Relaxed structures: Zr4GeSb7

One point defect at a time was put into Zr4GeSb7: Sb vacancy (site 2 of 7); Sb vacancy (site 7 of 7); Sb interstitial. The perfect cell has 24 atoms. Its lattice was held, and the atoms relaxed.

Zr4GeSb7 (Pm), relaxed in r2SCAN (VASP):
{"group": "Pm", "cell": {"a": 7.331, "b": 3.987, "c": 9.661, "beta": 90.43}, "sites": [["Ge", "1a", 0.6324, 0, 0.5448], ["Sb", "1a", 0.0736, 0, 0.3554], ["Sb", "1a", 0.1298, 0, 0.9539], ["Sb", "1a", 0.5691, 0, 0.1512], ["Sb", "1b", 0.3878, 0.5, 0.4614], ["Sb", "1b", 0.428, 0.5, 0.849], ["Sb", "1b", 0.8649, 0.5, 0.0447], ["Sb", "1b", 0.9182, 0.5, 0.6415], ["Zr", "1a", 0.2414, 0, 0.6596], ["Zr", "1a", 0.7347, 0, 0.8317], ["Zr", "1b", 0.26, 0.5, 0.1648], ["Zr", "1b", 0.7602, 0.5, 0.342]]}

Zr4GeSb7 (Pm), relaxed in PBEsol (VASP):
{"group": "Pm", "cell": {"a": 7.26, "b": 3.937, "c": 9.552, "beta": 90.48}, "sites": [["Ge", "1a", 0.6344, 0, 0.545], ["Sb", "1a", 0.07, 0, 0.3562], ["Sb", "1a", 0.1316, 0, 0.9533], ["Sb", "1a", 0.5654, 0, 0.1505], ["Sb", "1b", 0.3857, 0.5, 0.4607], ["Sb", "1b", 0.4318, 0.5, 0.8497], ["Sb", "1b", 0.8634, 0.5, 0.0455], ["Sb", "1b", 0.9219, 0.5, 0.6407], ["Zr", "1a", 0.2433, 0, 0.6606], ["Zr", "1a", 0.7377, 0, 0.8315], ["Zr", "1b", 0.2572, 0.5, 0.1653], ["Zr", "1b", 0.7578, 0.5, 0.341]]}

A neutral Sb vacancy (site 2 of 7) in Zr4GeSb7 (Pm), 24-atom cell, relaxed in r2SCAN (VASP):
23
Lattice="0 -7.9734 0 7.3314 -3.9867 0.0001 -0.0718 3.9867 9.6609" pbc="T T T"
Sb 6.335 -3.987 0.404
Sb 6.373 -7.973 0.453
Sb 4.147 -5.997 1.455
Sb 4.147 -1.977 1.455
Zr 1.871 -7.973 1.643
Zr 1.935 -3.987 1.613
Zr 5.543 -7.973 3.269
Zr 5.523 -3.987 3.269
Sb 0.57 -5.948 3.508
Sb 0.57 -2.026 3.508
Ge 2.729 -3.987 4.422
Ge 2.703 0 4.386
Sb 4.551 -6.053 5.25
Sb 4.551 -1.921 5.25
Sb 6.758 -3.987 6.199
Zr 1.786 -6.052 6.337
Zr 1.786 -1.921 6.337
Zr 5.28 -5.899 8.099
Zr 5.28 -2.074 8.099
Sb 3.037 -3.987 8.227
Sb 3.134 0 8.166
Sb 0.865 -2 9.185
Sb 0.865 2 9.185

A neutral Sb vacancy (site 2 of 7) in Zr4GeSb7 (Pm), 24-atom cell, relaxed in PBEsol (VASP):
23
Lattice="0 -7.8738 0 7.26 -3.9369 -0.0034 -0.0758 3.9369 9.5522" pbc="T T T"
Sb 6.266 -3.937 0.412
Sb 6.301 -7.874 0.45
Sb 4.092 -5.924 1.435
Sb 4.092 -1.95 1.435
Zr 1.839 -7.874 1.621
Zr 1.903 -3.937 1.589
Zr 5.491 -7.874 3.238
Zr 5.463 -3.937 3.223
Sb 0.546 -5.879 3.467
Sb 0.546 -1.994 3.467
Ge 2.652 0 4.335
Ge 2.687 -3.937 4.362
Sb 4.502 -5.97 5.191
Sb 4.502 -1.904 5.191
Sb 6.708 -3.937 6.123
Zr 1.754 -5.951 6.274
Zr 1.754 -1.923 6.274
Zr 5.256 -5.84 7.995
Zr 5.256 -2.034 7.995
Sb 3.034 -3.937 8.138
Sb 3.112 0 8.067
Sb 0.874 -1.974 9.082
Sb 0.874 1.974 9.082

A neutral Sb vacancy (site 7 of 7) in Zr4GeSb7 (Pm), 24-atom cell, relaxed in r2SCAN (VASP):
23
Lattice="0 -7.9734 0 7.3314 -3.9867 0.0001 -0.0718 3.9867 9.6609" pbc="T T T"
Sb 6.55 -7.761 0.388
Sb 6.55 -4.199 0.388
Sb 4.23 -1.993 1.387
Sb 4.182 -5.98 1.463
Zr 1.945 -7.936 1.62
Zr 1.945 -4.024 1.62
Zr 5.546 -7.977 3.245
Zr 5.546 -3.983 3.245
Sb 0.602 -1.993 3.433
Sb 0.588 -5.98 3.451
Ge 2.676 -3.995 4.381
Ge 2.676 0.009 4.381
Sb 4.459 -5.98 5.21
Sb 4.452 -1.993 5.191
Sb 6.73 -8.011 6.297
Sb 6.73 -3.949 6.297
Zr 1.715 -5.98 6.363
Zr 1.723 -1.993 6.371
Zr 5.339 -5.98 8.097
Zr 5.198 -1.993 8.082
Sb 2.982 -4.055 8.296
Sb 2.982 0.068 8.296
Sb 0.835 -1.993 9.206

A neutral Sb vacancy (site 7 of 7) in Zr4GeSb7 (Pm), 24-atom cell, relaxed in PBEsol (VASP):
23
Lattice="0 -7.8738 0 7.26 -3.9369 -0.0034 -0.0758 3.9369 9.5522" pbc="T T T"
Sb 6.482 -7.65 0.378
Sb 6.482 -4.161 0.378
Sb 4.183 -1.968 1.349
Sb 4.115 -5.905 1.431
Zr 1.907 -7.851 1.602
Zr 1.907 -3.96 1.602
Zr 5.486 -7.872 3.198
Zr 5.486 -3.938 3.198
Sb 0.56 -5.905 3.421
Sb 0.567 -1.968 3.414
Ge 2.629 -3.949 4.333
Ge 2.629 0.013 4.333
Sb 4.416 -1.968 5.128
Sb 4.423 -5.905 5.157
Sb 6.684 -7.904 6.203
Sb 6.684 -3.907 6.203
Zr 1.702 -5.905 6.316
Zr 1.717 -1.968 6.31
Zr 5.301 -5.905 7.999
Zr 5.153 -1.968 7.97
Sb 2.97 -4.009 8.219
Sb 2.97 0.072 8.219
Sb 0.837 -1.968 9.105

A neutral Sb interstitial in Zr4GeSb7 (Pm), 24-atom cell, relaxed in r2SCAN (VASP):
25
Lattice="0 -7.9734 0 7.3314 -3.9867 0.0001 -0.0718 3.9867 9.6609" pbc="T T T"
Sb 6.298 -7.946 0.384
Sb 6.298 -4.014 0.384
Sb 4.134 -5.98 0.869
Sb 4.002 -1.993 1.346
Zr 1.733 -8.053 1.557
Zr 1.733 -3.907 1.557
Zr 5.225 -7.89 3.172
Zr 5.225 -4.071 3.172
Sb 2.777 -5.98 3.318
Sb 0.265 -1.993 3.342
Sb 7.267 -9.967 3.46
Ge 2.338 -3.647 4.424
Ge 2.338 -0.34 4.424
Sb 4.342 -1.993 5.136
Sb 4.595 -5.98 5.415
Sb 6.704 -7.977 6.204
Zr 1.658 -5.98 6.185
Sb 6.704 -3.983 6.204
Zr 1.541 -1.993 6.437
Zr 5.337 -1.993 7.894
Zr 5.321 -5.98 8.146
Sb 3.03 -4.013 8.106
Sb 3.03 0.026 8.106
Sb 0.853 1.993 9.076
Sb 0.83 -1.993 9.252

A neutral Sb interstitial in Zr4GeSb7 (Pm), 24-atom cell, relaxed in PBEsol (VASP):
25
Lattice="0 -7.8738 0 7.26 -3.9369 -0.0034 -0.0758 3.9369 9.5522" pbc="T T T"
Sb 6.229 -7.843 0.389
Sb 6.229 -3.968 0.389
Sb 4.057 -5.905 0.819
Sb 3.942 -1.968 1.311
Zr 1.698 -7.949 1.56
Zr 1.698 -3.862 1.56
Zr 5.142 -7.786 3.118
Zr 5.142 -4.025 3.118
Sb 2.772 -5.905 3.276
Sb 0.204 -1.968 3.298
Sb 7.186 -9.842 3.407
Ge 2.282 -3.589 4.375
Ge 2.282 -0.347 4.375
Sb 4.317 -1.968 5.082
Sb 4.553 -5.905 5.368
Sb 6.665 -7.879 6.131
Zr 1.651 -5.905 6.125
Sb 6.665 -3.931 6.131
Zr 1.545 -1.968 6.391
Zr 5.3 -1.968 7.799
Zr 5.295 -5.905 8.048
Sb 3.034 -3.969 8.003
Sb 3.034 0.032 8.003
Sb 0.856 1.968 8.973
Sb 0.831 -1.968 9.152
